Crystal record: Ba3La3AsP2Se3 (Cm)

This crystal was derived from SrLaPSe (R3m) by replacing Sr by Ba, then replacing 33.3% of the P by As in an ordered pattern.

Method
Structure relaxed by HSE06 in our DFT code. Relaxed separately: r2SCAN (our DFT code) and the machine-learned potential MACE-MPA-0.

Computing times, on virtual CPUs of a shared AMD EPYC server
Method | k-points | One run
HSE06 (our DFT code) | 3×3×3 | 1.8 min on 2 CPUs
r2SCAN (our DFT code) | 4×4×3 | 2.6 min on 1 CPU
MS2 (GPAW) | 4×4×3 | not given
B3PW91 (VASP) | 2×2×2 | not given
MACE-MPA-0 | n/a | under 1 s on 1 CPU
One run is the wall time to compute the 12-atom cell from scratch, at fixed geometry with those k-points, plus any analysis of its bands, orbitals and charges, which differs between methods. Semilocal runs correct the energies, forces and stresses of HSE06 (our DFT code) and B3PW91 (VASP) for a coarse k-mesh, and a single run's time leaves them out.

The formation energy's elemental references include orthorhombic P.

Structure
data_Ba3La3AsP2Se3
_symmetry_space_group_name_H-M 'Cm'
_symmetry_Int_Tables_number 8
_cell_length_a 7.718
_cell_length_b 13.368
_cell_length_c 7.917
_cell_angle_alpha 90
_cell_angle_beta 108.97
_cell_angle_gamma 90
loop_
_atom_site_label
_atom_site_fract_x
_atom_site_fract_y
_atom_site_fract_z
As1 0.755 0 0.265
P1 0.2568 0.1667 0.2704
Se1 0.2389 0.334 0.7164
Se2 0.2386 0 0.7163
Ba1 0.0027 0 0.9978
Ba2 0.4976 0.1684 0.9982
La1 0.493 0.331 0.4722
La2 0.4863 0 0.4725

Properties
Property | Method and value
Band gap (eV) | HSE06 gives 1.39, r2SCAN gives 1.14
Formation energy (eV/atom) | HSE06 gives −1.955, r2SCAN gives −2.023, MACE-MPA-0 gives −1.735
Volume per atom (Å³) | HSE06 gives 32.19, r2SCAN gives 32.46, MACE-MPA-0 gives 32.64
Bulk modulus (GPa) | HSE06 gives 53, r2SCAN gives 53, MACE-MPA-0 gives 52

In HSE06 the gap is indirect. The hybrid B3PW91 in the program VASP disagrees on the band gap, giving 1.85 eV. PBEsol in our DFT code disagrees on the band gap, giving 0.68 eV.

Stability
At 0 K, PBEsol in our DFT code finds no imaginary vibration at the zone centre.